Relaxed structures: Sr2Sc2O5

A uniaxial stress strained Sr2Sc2O5 along [100]. Positive strain is tensile. Indices refer to the conventional cell of the ordered crystal (P4/mmm). The atoms and the rest of the lattice relaxed, so that the only stress is the imposed one.

Sr2Sc2O5 (P4/mmm), unstable to distortion according to a learned potential, relaxed in HSE06 (VASP):
{"group": "P4/mmm", "cell": {"a": 4.073, "c": 7.865}, "sites": [["O", "1c", 0.5, 0.5, 0], ["O", "4i", 0, 0.5, 0.2912], ["Sc", "2h", 0.5, 0.5, 0.249], ["Sr", "1a", 0, 0, 0], ["Sr", "1b", 0, 0, 0.5]]}

Sr2Sc2O5 (P4/mmm), unstable to distortion according to a learned potential, relaxed in PBEsol (Quantum ESPRESSO):
{"group": "P4/mmm", "cell": {"a": 4.051, "c": 7.777}, "sites": [["O", "1c", 0.5, 0.5, 0], ["O", "4i", 0, 0.5, 0.2923], ["Sc", "2h", 0.5, 0.5, 0.2503], ["Sr", "1a", 0, 0, 0], ["Sr", "1b", 0, 0, 0.5]]}

Sr2Sc2O5 (P4/mmm), unstable to distortion according to a learned potential, relaxed in SCAN+rVV10 (VASP):
{"group": "P4/mmm", "cell": {"a": 4.069, "c": 7.81}, "sites": [["O", "1c", 0.5, 0.5, 0], ["O", "4i", 0, 0.5, 0.2919], ["Sc", "2h", 0.5, 0.5, 0.2504], ["Sr", "1a", 0, 0, 0], ["Sr", "1b", 0, 0, 0.5]]}

Sr2Sc2O5 (P4/mmm), unstable to distortion according to a learned potential, relaxed in vdW-DF2 (SIESTA):
{"group": "P4/mmm", "cell": {"a": 4.155, "c": 8.047}, "sites": [["O", "1c", 0.5, 0.5, 0], ["O", "4i", 0, 0.5, 0.2906], ["Sc", "2h", 0.5, 0.5, 0.248], ["Sr", "1a", 0, 0, 0], ["Sr", "1b", 0, 0, 0.5]]}

Sr2Sc2O5 (P4/mmm), -1% uniaxial strain along [100], relaxed in HSE06 (VASP):
{"group": "Pmmm", "cell": {"a": 4.032, "b": 4.109, "c": 7.873}, "sites": [["O", "1f", 0.5, 0.5, 0], ["O", "2r", 0, 0.5, 0.2971], ["O", "2s", 0.5, 0, 0.2852], ["Sc", "2t", 0.5, 0.5, 0.2489], ["Sr", "1a", 0, 0, 0], ["Sr", "1c", 0, 0, 0.5]]}

Sr2Sc2O5 (P4/mmm), -1% uniaxial strain along [100], relaxed in PBEsol (Quantum ESPRESSO):
{"group": "Pmmm", "cell": {"a": 4.01, "b": 4.087, "c": 7.785}, "sites": [["O", "1f", 0.5, 0.5, 0], ["O", "2r", 0, 0.5, 0.2983], ["O", "2s", 0.5, 0, 0.2864], ["Sc", "2t", 0.5, 0.5, 0.2502], ["Sr", "1a", 0, 0, 0], ["Sr", "1c", 0, 0, 0.5]]}

Sr2Sc2O5 (P4/mmm), -1% uniaxial strain along [100], relaxed in r2SCAN (VASP):
{"group": "Pmmm", "cell": {"a": 4.042, "b": 4.119, "c": 7.855}, "sites": [["O", "1f", 0.5, 0.5, 0], ["O", "2r", 0, 0.5, 0.2973], ["O", "2s", 0.5, 0, 0.2858], ["Sc", "2t", 0.5, 0.5, 0.2498], ["Sr", "1a", 0, 0, 0], ["Sr", "1c", 0, 0, 0.5]]}

Sr2Sc2O5 (P4/mmm), -1% uniaxial strain along [100], relaxed in SCAN+rVV10 (VASP):
{"group": "Pmmm", "cell": {"a": 4.029, "b": 4.106, "c": 7.817}, "sites": [["O", "1f", 0.5, 0.5, 0], ["O", "2r", 0, 0.5, 0.2977], ["O", "2s", 0.5, 0, 0.2861], ["Sc", "2t", 0.5, 0.5, 0.2504], ["Sr", "1a", 0, 0, 0], ["Sr", "1c", 0, 0, 0.5]]}

Sr2Sc2O5 (P4/mmm), -1% uniaxial strain along [100], relaxed in vdW-DF2 (SIESTA):
{"group": "Pmmm", "cell": {"a": 4.114, "b": 4.195, "c": 8.054}, "sites": [["O", "1f", 0.5, 0.5, 0], ["O", "2r", 0, 0.5, 0.2963], ["O", "2s", 0.5, 0, 0.2847], ["Sc", "2t", 0.5, 0.5, 0.2479], ["Sr", "1a", 0, 0, 0], ["Sr", "1c", 0, 0, 0.5]]}

Sr2Sc2O5 (P4/mmm), -2% uniaxial strain along [100], relaxed in HSE06 (VASP):
{"group": "Pmmm", "cell": {"a": 3.991, "b": 4.141, "c": 7.892}, "sites": [["O", "1f", 0.5, 0.5, 0], ["O", "2r", 0, 0.5, 0.3026], ["O", "2s", 0.5, 0, 0.2798], ["Sc", "2t", 0.5, 0.5, 0.2485], ["Sr", "1a", 0, 0, 0], ["Sr", "1c", 0, 0, 0.5]]}

Sr2Sc2O5 (P4/mmm), -2% uniaxial strain along [100], relaxed in PBEsol (Quantum ESPRESSO):
{"group": "Pmmm", "cell": {"a": 3.97, "b": 4.118, "c": 7.804}, "sites": [["O", "1f", 0.5, 0.5, 0], ["O", "2r", 0, 0.5, 0.3038], ["O", "2s", 0.5, 0, 0.2808], ["Sc", "2t", 0.5, 0.5, 0.2498], ["Sr", "1a", 0, 0, 0], ["Sr", "1c", 0, 0, 0.5]]}

Sr2Sc2O5 (P4/mmm), -2% uniaxial strain along [100], relaxed in r2SCAN (VASP):
{"group": "Pmmm", "cell": {"a": 4.002, "b": 4.149, "c": 7.875}, "sites": [["O", "1f", 0.5, 0.5, 0], ["O", "2r", 0, 0.5, 0.3026], ["O", "2s", 0.5, 0, 0.2805], ["Sc", "2t", 0.5, 0.5, 0.2494], ["Sr", "1a", 0, 0, 0], ["Sr", "1c", 0, 0, 0.5]]}

Sr2Sc2O5 (P4/mmm), -2% uniaxial strain along [100], relaxed in SCAN+rVV10 (VASP):
{"group": "Pmmm", "cell": {"a": 3.988, "b": 4.138, "c": 7.833}, "sites": [["O", "1f", 0.5, 0.5, 0], ["O", "2r", 0, 0.5, 0.3031], ["O", "2s", 0.5, 0, 0.2806], ["Sc", "2t", 0.5, 0.5, 0.2501], ["Sr", "1a", 0, 0, 0], ["Sr", "1c", 0, 0, 0.5]]}

Sr2Sc2O5 (P4/mmm), -2% uniaxial strain along [100], relaxed in vdW-DF2 (SIESTA):
{"group": "Pmmm", "cell": {"a": 4.073, "b": 4.23, "c": 8.07}, "sites": [["O", "1f", 0.5, 0.5, 0], ["O", "2r", 0, 0.5, 0.3016], ["O", "2s", 0.5, 0, 0.2794], ["Sc", "2t", 0.5, 0.5, 0.2476], ["Sr", "1a", 0, 0, 0], ["Sr", "1c", 0, 0, 0.5]]}

Sr2Sc2O5 (P4/mmm), -3% uniaxial strain along [100], relaxed in HSE06 (VASP):
{"group": "Pmmm", "cell": {"a": 3.95, "b": 4.167, "c": 7.921}, "sites": [["O", "1f", 0.5, 0.5, 0], ["O", "2r", 0, 0.5, 0.3075], ["O", "2s", 0.5, 0, 0.2749], ["Sc", "2t", 0.5, 0.5, 0.248], ["Sr", "1a", 0, 0, 0], ["Sr", "1c", 0, 0, 0.5]]}

Sr2Sc2O5 (P4/mmm), -3% uniaxial strain along [100], relaxed in PBEsol (Quantum ESPRESSO):
{"group": "Pmmm", "cell": {"a": 3.929, "b": 4.144, "c": 7.834}, "sites": [["O", "1f", 0.5, 0.5, 0], ["O", "2r", 0, 0.5, 0.3088], ["O", "2s", 0.5, 0, 0.2758], ["Sc", "2t", 0.5, 0.5, 0.2492], ["Sr", "1a", 0, 0, 0], ["Sr", "1c", 0, 0, 0.5]]}

Sr2Sc2O5 (P4/mmm), -3% uniaxial strain along [100], relaxed in r2SCAN (VASP):
{"group": "Pmmm", "cell": {"a": 3.961, "b": 4.176, "c": 7.904}, "sites": [["O", "1f", 0.5, 0.5, 0], ["O", "2r", 0, 0.5, 0.3076], ["O", "2s", 0.5, 0, 0.2756], ["Sc", "2t", 0.5, 0.5, 0.2489], ["Sr", "1a", 0, 0, 0], ["Sr", "1c", 0, 0, 0.5]]}

Sr2Sc2O5 (P4/mmm), -3% uniaxial strain along [100], relaxed in SCAN+rVV10 (VASP):
{"group": "Pmmm", "cell": {"a": 3.947, "b": 4.164, "c": 7.87}, "sites": [["O", "1f", 0.5, 0.5, 0], ["O", "2r", 0, 0.5, 0.3079], ["O", "2s", 0.5, 0, 0.2755], ["Sc", "2t", 0.5, 0.5, 0.2492], ["Sr", "1a", 0, 0, 0], ["Sr", "1c", 0, 0, 0.5]]}

Sr2Sc2O5 (P4/mmm), -3% uniaxial strain along [100], relaxed in vdW-DF2 (SIESTA):
{"group": "Pmmm", "cell": {"a": 4.031, "b": 4.258, "c": 8.094}, "sites": [["O", "1f", 0.5, 0.5, 0], ["O", "2r", 0, 0.5, 0.3064], ["O", "2s", 0.5, 0, 0.2747], ["Sc", "2t", 0.5, 0.5, 0.2472], ["Sr", "1a", 0, 0, 0], ["Sr", "1c", 0, 0, 0.5]]}

Sr2Sc2O5 (P4/mmm), -3% uniaxial strain along [100], other dimensions held, relaxed in HSE06 (VASP):
{"group": "Pmmm", "cell": {"a": 3.95, "b": 4.073, "c": 7.865}, "sites": [["O", "1f", 0.5, 0.5, 0], ["O", "2r", 0, 0.5, 0.3032], ["O", "2s", 0.5, 0, 0.282], ["Sc", "2t", 0.5, 0.5, 0.249], ["Sr", "1a", 0, 0, 0], ["Sr", "1c", 0, 0, 0.5]]}

Sr2Sc2O5 (P4/mmm), -3% uniaxial strain along [100], other dimensions held, relaxed in PBEsol (Quantum ESPRESSO):
{"group": "Pmmm", "cell": {"a": 3.929, "b": 4.051, "c": 7.777}, "sites": [["O", "1f", 0.5, 0.5, 0], ["O", "2r", 0, 0.5, 0.3045], ["O", "2s", 0.5, 0, 0.2832], ["Sc", "2t", 0.5, 0.5, 0.2502], ["Sr", "1a", 0, 0, 0], ["Sr", "1c", 0, 0, 0.5]]}

Sr2Sc2O5 (P4/mmm), -3% uniaxial strain along [100], other dimensions held, relaxed in r2SCAN (VASP):
{"group": "Pmmm", "cell": {"a": 3.961, "b": 4.083, "c": 7.847}, "sites": [["O", "1f", 0.5, 0.5, 0], ["O", "2r", 0, 0.5, 0.3033], ["O", "2s", 0.5, 0, 0.2826], ["Sc", "2t", 0.5, 0.5, 0.2499], ["Sr", "1a", 0, 0, 0], ["Sr", "1c", 0, 0, 0.5]]}

Sr2Sc2O5 (P4/mmm), -3% uniaxial strain along [100], other dimensions held, relaxed in SCAN+rVV10 (VASP):
{"group": "Pmmm", "cell": {"a": 3.947, "b": 4.069, "c": 7.811}, "sites": [["O", "1f", 0.5, 0.5, 0], ["O", "2r", 0, 0.5, 0.3034], ["O", "2s", 0.5, 0, 0.283], ["Sc", "2t", 0.5, 0.5, 0.2503], ["Sr", "1a", 0, 0, 0], ["Sr", "1c", 0, 0, 0.5]]}

Sr2Sc2O5 (P4/mmm), -3% uniaxial strain along [100], other dimensions held, relaxed in vdW-DF2 (SIESTA):
{"group": "Pmmm", "cell": {"a": 4.031, "b": 4.156, "c": 8.048}, "sites": [["O", "1f", 0.5, 0.5, 0], ["O", "2r", 0, 0.5, 0.302], ["O", "2s", 0.5, 0, 0.2818], ["Sc", "2t", 0.5, 0.5, 0.248], ["Sr", "1a", 0, 0, 0], ["Sr", "1c", 0, 0, 0.5]]}
